Relaxed structures: CdHgZnS3

In CdHgZnS3, one Hg atom in 6 was replaced by Ag, In or Sn. All runs used one cell of 36 atoms, in which the atoms and the lattice relaxed.

CdHgZnS3 (P21), relaxed in r2SCAN:
{"group": "P2_1", "cell": {"a": 7.011, "b": 6.601, "c": 7.014, "beta": 119.95}, "sites": [["Cd", "2a", 0.1659, 0.4994, 0.9924], ["Hg", "2a", 0.4915, 0.4993, 0.668], ["S", "2a", 0.1424, 0.6454, 0.6456], ["S", "2a", 0.1641, 0.1141, 0.977], ["S", "2a", 0.4803, 0.1101, 0.6682], ["Zn", "2a", 0.16, 0.0007, 0.6599]]}

Ag substituting for Hg in CdHgZnS3 (P21), 1 in 6, relaxed in r2SCAN:
36
Lattice="3.4848 6.5951 6.0498 6.9925 -6.5977 -0.0104 3.5041 6.5965 -6.0624" pbc="T T T"
Zn 9.296 3.312 -3.994
S 4.522 4.052 -4.019
Cd 4.614 6.596 -4.031
S 9.259 0.962 -3.91
S 8.224 -2.345 -2.18
S 8.25 4.263 -2.161
Zn 8.196 0.001 -2.06
S 5.984 0.755 -2.056
Zn 8.183 6.58 -2.075
Cd 5.926 3.302 -2.022
S 5.979 7.349 -2.027
Cd 5.863 9.892 -2.004
S 2.256 0.721 -0.12
S 9.226 0.771 -0.138
Hg 2.295 3.282 -0.055
Ag 9.272 3.294 -0.072
S 9.25 7.335 -0.137
Hg 9.288 9.893 -0.061
Hg 4.721 0 0.039
Hg 11.691 6.525 0.037
Hg 4.628 6.593 0.039
S 4.749 -2.566 0.107
S 4.744 4.025 0.111
S 11.692 4.002 0.109
S 8.007 -2.548 2.022
Cd 8.114 -0.001 1.99
S 8.008 4.04 1.987
Cd 8.099 6.557 1.994
Zn 5.796 9.898 2.034
Zn 5.817 3.315 2.059
S 5.759 7.552 2.145
S 5.761 0.967 2.162
S 4.709 4.261 3.888
S 9.46 0.753 4.014
Cd 9.347 3.297 3.986
Zn 4.674 6.607 3.982

Ag substituting for Hg in CdHgZnS3 (P21), 1 in 6, relaxed in PBEsol:
36
Lattice="3.4537 6.543 5.9961 6.9287 -6.5454 -0.0097 3.4716 6.5443 -6.0079" pbc="T T T"
Zn 9.21 3.286 -3.956
S 4.483 4.023 -3.985
Cd 4.573 6.544 -3.995
S 9.175 0.951 -3.879
S 8.146 -2.329 -2.154
S 8.179 4.219 -2.121
Zn 8.109 6.524 -2.055
Zn 8.123 0 -2.036
S 5.925 0.753 -2.036
Cd 5.869 3.276 -2.005
S 5.921 7.295 -2.008
Cd 5.806 9.816 -1.981
S 2.24 0.72 -0.115
S 9.149 0.784 -0.133
Hg 2.273 3.254 -0.051
Ag 9.184 3.265 -0.068
S 9.169 7.279 -0.131
Hg 9.203 9.811 -0.056
Hg 4.678 -0.001 0.037
Hg 4.59 6.538 0.036
Hg 11.587 6.473 0.034
S 4.701 -2.541 0.104
S 4.697 3.997 0.107
S 11.564 3.971 0.105
S 7.939 -2.524 2.005
Cd 8.046 -0.002 1.968
Zn 5.767 3.288 2.04
S 7.948 4.006 1.956
Cd 8.027 6.502 1.979
Zn 5.74 9.821 2.013
S 5.713 0.954 2.138
S 5.71 7.489 2.119
S 4.665 4.223 3.859
Zn 4.632 6.554 3.947
S 9.369 0.751 3.98
Cd 9.258 3.272 3.951

In substituting for Hg in CdHgZnS3 (P21), 1 in 6, relaxed in r2SCAN:
36
Lattice="3.5212 6.5946 6.1063 7.0463 -6.5918 -0.0054 3.5299 6.594 -6.1106" pbc="T T T"
S 4.533 4.045 -4.072
Cd 4.653 6.592 -4.078
Zn 9.391 3.297 -4.05
S 9.346 0.957 -3.915
S 8.287 -2.322 -2.189
S 8.293 4.231 -2.161
Zn 8.234 0.022 -2.095
S 6.021 0.741 -2.053
Cd 5.885 3.286 -2.058
Zn 8.25 6.618 -2.079
S 6.038 7.334 -2.076
Cd 5.942 9.881 -2.062
S 2.255 0.724 -0.122
S 9.311 0.766 -0.13
S 9.309 7.297 -0.125
Hg 9.355 9.879 -0.063
Hg 2.312 3.306 -0.048
In 9.369 3.3 -0.05
Hg 11.8 6.651 0.031
S 4.774 -2.575 0.13
Hg 4.715 0.013 0.052
S 4.784 4.012 0.114
S 11.794 4.001 0.108
Hg 4.785 6.595 0.051
Cd 8.17 0.005 2.043
S 8.088 4.029 2.021
Cd 8.175 6.616 2.04
S 8.065 -2.537 2.052
Zn 5.829 3.285 2.063
Zn 5.843 9.892 2.094
S 5.813 0.942 2.186
S 5.819 7.549 2.2
S 4.769 4.249 3.909
S 9.563 0.755 4.031
Zn 4.728 6.598 4.032
Cd 9.462 3.303 4.095

In substituting for Hg in CdHgZnS3 (P21), 1 in 6, relaxed in PBEsol:
36
Lattice="3.4929 6.5311 6.059 6.9934 -6.5308 -0.0048 3.5007 6.5306 -6.0629" pbc="T T T"
Zn 9.314 3.261 -4.03
S 4.517 4 -4.036
Cd 4.62 6.525 -4.049
S 9.274 0.933 -3.903
S 8.226 -2.316 -2.163
S 8.205 4.188 -2.185
Zn 8.177 0.017 -2.075
Zn 8.177 6.545 -2.071
S 5.976 7.269 -2.052
Cd 5.891 9.794 -2.051
S 5.975 0.735 -2.031
Cd 5.842 3.256 -2.03
S 2.247 0.722 -0.119
S 9.249 0.75 -0.127
S 9.239 7.217 -0.121
Hg 9.283 9.775 -0.054
Hg 4.681 -0.001 0.046
Hg 2.294 3.272 -0.043
In 9.302 3.31 -0.043
Hg 4.73 6.542 0.046
Hg 11.7 6.574 0.026
S 4.729 -2.557 0.116
S 4.737 3.988 0.115
S 11.758 3.979 0.109
S 8.007 -2.512 2.029
Cd 8.105 0.012 2.021
S 8.002 3.997 2.05
Cd 8.109 6.548 2.032
Zn 5.776 3.26 2.055
Zn 5.813 9.798 2.08
S 5.762 0.93 2.157
S 5.767 7.467 2.173
S 4.727 4.197 3.899
S 9.48 0.742 4.007
Zn 4.688 6.53 4.006
Cd 9.387 3.267 4.061

Sn substituting for Hg in CdHgZnS3 (P21), 1 in 6, relaxed in r2SCAN:
36
Lattice="3.5257 6.6064 6.0878 7.0407 -6.6426 0.0455 3.4966 6.6593 -6.1284" pbc="T T T"
Zn 9.299 3.343 -4.073
S 4.534 4.101 -4.063
Cd 4.618 6.656 -4.076
S 9.294 0.987 -3.861
S 8.099 4.432 -2.42
S 8.282 -2.395 -2.142
Cd 5.875 3.299 -2.064
Zn 8.172 6.729 -2.141
S 5.961 7.456 -2.053
Zn 8.229 -0.048 -2.033
S 6.029 0.754 -2.021
Cd 5.908 9.999 -2.044
Sn 9.329 3.264 -0.167
S 9.275 7.36 -0.152
S 2.263 0.743 -0.102
Hg 9.336 9.949 -0.072
S 9.314 0.502 -0.041
Hg 2.308 3.341 -0.031
Hg 4.783 6.582 0.049
S 4.782 -2.6 0.084
Hg 4.713 -0.026 0.071
S 4.791 4.015 0.125
Hg 11.753 6.684 0.086
S 11.894 4.102 0.189
Cd 8.184 6.64 2.044
S 8.035 -2.623 2.121
Cd 8.128 -0.084 2.119
Zn 5.854 3.324 2.085
S 8.068 4.086 2.092
Zn 5.875 9.928 2.068
S 5.818 0.982 2.17
S 5.815 7.577 2.178
S 4.769 4.27 3.926
Zn 4.732 6.621 4.032
S 9.543 0.707 4.087
Cd 9.459 3.25 4.052

Sn substituting for Hg in CdHgZnS3 (P21), 1 in 6, relaxed in PBEsol:
36
Lattice="3.4928 6.5668 6.052 6.9906 -6.5823 0.014 3.4868 6.5861 -6.0694" pbc="T T T"
Zn 9.264 3.29 -4.047
S 4.529 4.046 -4.021
Cd 4.602 6.574 -4.047
S 9.249 0.954 -3.874
S 8.094 4.345 -2.359
S 8.222 -2.376 -2.155
Zn 8.173 -0.043 -2.057
Zn 8.139 6.646 -2.109
S 5.986 0.75 -2.011
Cd 5.852 3.271 -2.027
S 5.934 7.362 -2.038
Cd 5.868 9.881 -2.039
S 9.25 0.541 -0.086
S 2.253 0.736 -0.108
Sn 9.271 3.281 -0.1
S 9.222 7.295 -0.135
Hg 9.271 9.86 -0.06
Hg 2.296 3.301 -0.039
Hg 4.739 6.538 0.049
S 4.735 -2.573 0.085
Hg 4.683 -0.026 0.056
S 4.747 3.993 0.123
S 11.854 4.077 0.144
Hg 11.679 6.621 0.053
Cd 8.113 6.608 2.04
S 7.988 -2.579 2.056
Cd 8.079 -0.058 2.061
S 5.772 0.967 2.143
Zn 5.786 3.299 2.081
S 7.962 4.091 2.137
Zn 5.84 9.854 2.065
S 5.761 7.521 2.159
S 4.71 4.237 3.91
S 9.465 0.729 4.023
Cd 9.381 3.249 4.036
Zn 4.686 6.574 4.005
